Computed properties of Ta2WMo5 (I4/mmm)

Ta2WMo5 was modelled from Ta2NbMo5 (I4/mmm) by replacing Nb by W.

How was it computed?
Our DFT code relaxed the cell in r2SCAN, with our DFT code's soft PAW datasets, plane waves to 500 eV, Gaussian smearing of 0.1 eV. A copy was also relaxed with the hybrid HSE06 (our DFT code), PBEsol (our DFT code) and the machine-learned potential PET-MAD-S 1.6.

Computing times, on virtual CPUs of a shared AMD EPYC server
Method | k-points | One run
r2SCAN (our DFT code) | 8×8×8 | 40 s on 1 CPU
r2SCAN (VASP) | 8×8×8 | not given
PBEsol (our DFT code) | 8×8×8 | 37 s on 1 CPU
MS-PBEl (VASP) | 8×8×8 | not given
r2SCAN+SOC (our DFT code) | 8×8×8 | 75 s on 2 CPUs
HSE06 (our DFT code) | 7×7×7 | 33 s on 8 CPUs
PET-MAD-S 1.6 | n/a | under 1 s on 1 CPU
One run is the wall time to compute the 8-atom cell from scratch, at fixed geometry with those k-points, plus any analysis of its bands, orbitals and charges, which differs between methods.

HSE06 tends to make a metal's bands too wide and its moments too large, so a GGA is often nearer to measurement. The density of states is a broadened average over interpolated bands, and can be 20% or more from the value at the Fermi level itself.

Where are the atoms?
data_Ta2WMo5
_symmetry_space_group_name_H-M 'I4/mmm'
_symmetry_Int_Tables_number 139
_cell_length_a 4.501
_cell_length_b 4.501
_cell_length_c 12.771
_cell_angle_alpha 90
_cell_angle_beta 90
_cell_angle_gamma 90
loop_
_atom_site_label
_atom_site_fract_x
_atom_site_fract_y
_atom_site_fract_z
W1 0 0 0
Mo1 0 0 0.5
Mo2 0 0.5 0.1223
Ta1 0 0 0.2496

What is known of its stability?
At 0 K, PBEsol finds no imaginary vibration at the zone centre.

What does the calculation predict?
Property | r2SCAN | HSE06 | PBEsol | PET-MAD-S 1.6
Formation energy (eV/atom) | −0.135 | −0.146 | −0.130 | −0.117
Volume per atom (Å³) | 16.17 | 16.01 | 15.86 | 16.26
Bulk modulus (GPa) | 263 | 275 | 269 | 188
Density of states at E_F (states/eV per atom) | 0.47 | 0.37 | 0.49 | n/a
Shear modulus (GPa) | 118 | n/a | 122 | 97
Debye temperature from elasticity (K) | 394 | n/a | 398 | 356
Highest phonon at Γ (cm⁻¹) | n/a | 273 | 259 | 242

It has no band gap in r2SCAN. It has none in HSE06 either.